Relaxed structures: WMo5

In WMo5, every Mo atom was replaced by Ti, Cu or Nb. Each began in the structure of WMo5, and the atoms and the lattice relaxed within its symmetry.

WMo5 (C2/m), relaxed in SG4 (VASP):
{"group": "C2/m", "cell": {"a": 9.401, "b": 4.437, "c": 5.436, "beta": 125.28}, "sites": [["Mo", "2c", 0, 0, 0.5], ["Mo", "4i", 0.1663, 0.5, 0.834], ["Mo", "4i", 0.167, 0.5, 0.334], ["W", "2a", 0, 0, 0]]}

WMo5 (C2/m), relaxed in HSE06 (our DFT code):
{"group": "C2/m", "cell": {"a": 9.411, "b": 4.438, "c": 5.444, "beta": 125.21}, "sites": [["Mo", "2c", 0, 0, 0.5], ["Mo", "4i", 0.1661, 0.5, 0.4982], ["Mo", "4i", 0.1673, 0.5, 0.0003], ["W", "2a", 0, 0, 0]]}

WMo5 (C2/m), relaxed in HSE12s (our DFT code):
{"group": "C2/m", "cell": {"a": 9.397, "b": 4.43, "c": 5.437, "beta": 125.25}, "sites": [["Mo", "2c", 0, 0, 0.5], ["Mo", "4i", 0.166, 0.5, 0.4979], ["Mo", "4i", 0.1674, 0.5, 0.0003], ["W", "2a", 0, 0, 0]]}

WTi5 (C2/m), relaxed in r2SCAN (our DFT code):
{"group": "C2/m", "cell": {"a": 9.721, "b": 4.53, "c": 5.605, "beta": 124.8}, "sites": [["Ti", "2c", 0, 0, 0.5], ["Ti", "4i", 0.1524, 0.5, 0.3087], ["Ti", "4i", 0.1966, 0.5, 0.8496], ["W", "2a", 0, 0, 0]]}

WTi5 (C2/m), relaxed in PBEsol (our DFT code):
{"group": "C2/m", "cell": {"a": 9.615, "b": 4.488, "c": 5.542, "beta": 125.03}, "sites": [["Ti", "2c", 0, 0, 0.5], ["Ti", "4i", 0.1551, 0.5, 0.9979], ["Ti", "4i", 0.1935, 0.5, 0.5392], ["W", "2a", 0, 0, 0]]}

WTi5 (C2/m), relaxed in HSE12s (our DFT code):
{"group": "C2/m", "cell": {"a": 9.686, "b": 4.518, "c": 5.622, "beta": 124.44}, "sites": [["Ti", "2c", 0, 0, 0.5], ["Ti", "4i", 0.1503, 0.5, 0.3021], ["Ti", "4i", 0.1977, 0.5, 0.8476], ["W", "2a", 0, 0, 0]]}

WCu5 (C2/m), unstable to distortion according to a learned potential, relaxed in PBEsol (our DFT code):
{"group": "C2/m", "cell": {"a": 8.227, "b": 4.206, "c": 5.115, "beta": 124.26}, "sites": [["Cu", "2c", 0, 0, 0.5], ["Cu", "4i", 0.1563, 0.5, 0.4748], ["Cu", "4i", 0.1774, 0.5, 0.0062], ["W", "2a", 0, 0, 0]]}

WCu5 (C2/m), unstable to distortion according to a learned potential, relaxed in HSE12s (our DFT code):
{"group": "C2/m", "cell": {"a": 8.25, "b": 4.29, "c": 5.203, "beta": 124.24}, "sites": [["Cu", "2c", 0, 0, 0.5], ["Cu", "4i", 0.1565, 0.5, 0.4786], ["Cu", "4i", 0.1761, 0.5, 0.01], ["W", "2a", 0, 0, 0]]}

WNb5 (C2/m), relaxed in r2SCAN (our DFT code):
{"group": "C2/m", "cell": {"a": 9.849, "b": 4.63, "c": 5.644, "beta": 124.95}, "sites": [["Nb", "2c", 0, 0, 0.5], ["Nb", "4i", 0.1623, 0.5, 0.9964], ["Nb", "4i", 0.1714, 0.5, 0.5051], ["W", "2a", 0, 0, 0]]}

WNb5 (C2/m), relaxed in SG4 (VASP):
{"group": "C2/m", "cell": {"a": 9.758, "b": 4.589, "c": 5.615, "beta": 125.13}, "sites": [["Nb", "2c", 0, 0, 0.5], ["Nb", "4i", 0.1633, 0.5, 0.3296], ["Nb", "4i", 0.1704, 0.5, 0.8373], ["W", "2a", 0, 0, 0]]}

WNb5 (C2/m), relaxed in HSE06 (our DFT code):
{"group": "C2/m", "cell": {"a": 9.835, "b": 4.582, "c": 5.647, "beta": 124.71}, "sites": [["Nb", "2c", 0, 0, 0.5], ["Nb", "4i", 0.1613, 0.5, 0.9963], ["Nb", "4i", 0.1727, 0.5, 0.507], ["W", "2a", 0, 0, 0]]}

WNb5 (C2/m), relaxed in HSE12s (our DFT code):
{"group": "C2/m", "cell": {"a": 9.835, "b": 4.591, "c": 5.623, "beta": 124.58}, "sites": [["Nb", "2c", 0, 0, 0.5], ["Nb", "4i", 0.1609, 0.5, 0.9962], ["Nb", "4i", 0.173, 0.5, 0.5077], ["W", "2a", 0, 0, 0]]}

WNb5 (C2/m), held on the lattice of WMo5, relaxed in r2SCAN (our DFT code):
{"group": "C2/m", "cell": {"a": 9.457, "b": 4.461, "c": 5.467, "beta": 125.31}, "sites": [["Nb", "2c", 0, 0, 0.5], ["Nb", "4i", 0.1645, 0.5, 0.9963], ["Nb", "4i", 0.1691, 0.5, 0.5003], ["W", "2a", 0, 0, 0]]}

WNb5 (C2/m), held on the lattice of WMo5, relaxed in PBEsol (our DFT code):
{"group": "C2/m", "cell": {"a": 9.394, "b": 4.433, "c": 5.432, "beta": 125.28}, "sites": [["Nb", "2c", 0, 0, 0.5], ["Nb", "4i", 0.1651, 0.5, 0.3333], ["Nb", "4i", 0.1685, 0.5, 0.8374], ["W", "2a", 0, 0, 0]]}

WNb5 (C2/m), held on the lattice of WMo5, relaxed in HSE12s (our DFT code):
{"group": "C2/m", "cell": {"a": 9.399, "b": 4.43, "c": 5.437, "beta": 125.26}, "sites": [["Nb", "2c", 0, 0, 0.5], ["Nb", "4i", 0.1634, 0.5, 0.9944], ["Nb", "4i", 0.1699, 0.5, 0.5006], ["W", "2a", 0, 0, 0]]}
